Orthorhombic ScMnGe2O7 from first principles

The starting structure is that of GdMnGe2O7 (Cmme), with Gd replaced by Sc.

VASP relaxed the atoms and the lattice in PBE+U, with PBE PAW potentials (O, Sc_sv, Mn_pv, Ge_d), a 520 eV cutoff, Gaussian smearing of 0.05 eV, U = 3.9 eV on Mn d and 4×4×5 k-points along the computed cell's own vectors. r2SCAN was run once at that geometry, with no U, from the same starting spins. The spins are collinear and spin–orbit coupling is left out, so no moment has an orbital part. An atom's moment is the part within a sphere round it, so the atoms' moments needn't add up to the cell's. In a test, such moments on V to Ni lay typically 0.2 to 0.4 μB from measured ordered moments. In a test, a search of spin orders like the one below ended with antiparallel spins for three in four known antiferromagnets, and with parallel ones for seven in eight ferromagnets.

Computing times, on virtual CPUs of a shared Intel Xeon server
Method | k-points | Work | Runs | Total CPU time
PBE+U (VASP) | 4×4×5 | 1 cell of 22 atoms, relaxed | 5 | 1.7 h
r2SCAN (VASP) | 4×4×5 | 1 cell of 22 atoms, fixed geometry | 1 | 39 min
A total includes any relaxation, mostly from another method's geometry, and further runs for band edges, spin states, other properties or references, whose cells and meshes can differ.

The PBE+U formation energy is against the pure elements, each relaxed by the same method but with no U on Mn. It includes the fitted corrections of Wang et al. (2021) that the Materials Project uses: −0.687 eV for each O and −1.668 eV for each Mn. In a test on known compounds, such values lay typically 0.05 eV per atom from measured enthalpies, and over 0.18 in one case of ten. It doesn't show whether the crystal is stable against other compounds.

The crystal is orthorhombic (Cmme). Its 22-atom cell in fractional coordinates:
a, b, c = 7.508, 7.508, 4.824 Å; α, β, γ = 90°, 90°, 116.86°
O 0.25 0.75 0.3407
O 0.75 0.25 0.6593
O 0.316 0.0418 0.765
O 0.184 0.4582 0.765
O 0.4582 0.184 0.235
O 0.0418 0.316 0.235
O 0.4642 0.5358 0.2522
O 0.0358 0.9642 0.2522
O 0.9642 0.0358 0.7478
O 0.5358 0.4642 0.7478
O 0.5418 0.816 0.765
O 0.9582 0.684 0.765
O 0.684 0.9582 0.235
O 0.816 0.5418 0.235
Sc 0.75 0.75 0
Sc 0.25 0.25 0
Mn 0 0.5 0
Mn 0.5 0 0
Ge 0.1248 0.8752 0.5347
Ge 0.3752 0.6248 0.5347
Ge 0.6248 0.3752 0.4653
Ge 0.8752 0.1248 0.4653

Spin moments in μB, in the same order of atoms:
PBE+U: 0.00 0.00 0.01 −0.01 0.01 −0.01 0.00 0.00 0.00 0.00 0.01 −0.01 0.01 −0.01 0.00 0.00 3.84 −3.84 0.00 0.00 0.00 0.00
r2SCAN: 0.00 0.00 −0.01 0.01 −0.01 0.01 0.00 0.00 0.00 0.00 −0.01 0.01 −0.01 0.01 0.00 0.00 3.72 −3.72 0.00 0.00 0.00 0.00

Property | Method and value
Net spin moment of the 22-atom cell | PBE+U gives 0.00 μB, r2SCAN gives 0.00 μB
Formation energy | PBE+U gives −2.497 eV/atom
Volume | PBE+U gives 11.03 Å³ per atom

In PBE+U the state given has antiparallel spins that cancel, and a gap at the computed k-points. Its spins started with sizes of 5 μB on Mn. The crystal was first relaxed from a start with parallel spins, and one other pattern of signs was then tried at that geometry. That lay 5 meV per atom of Mn below the first state, so it was relaxed in its turn and is the one given. The first had parallel spins, with a net moment of 8.00 μB for this cell. So small a difference leaves the true order open. The relaxation kept the symmetry of the atoms and their starting spins. Any distortions of under 0.02 Å were then averaged out.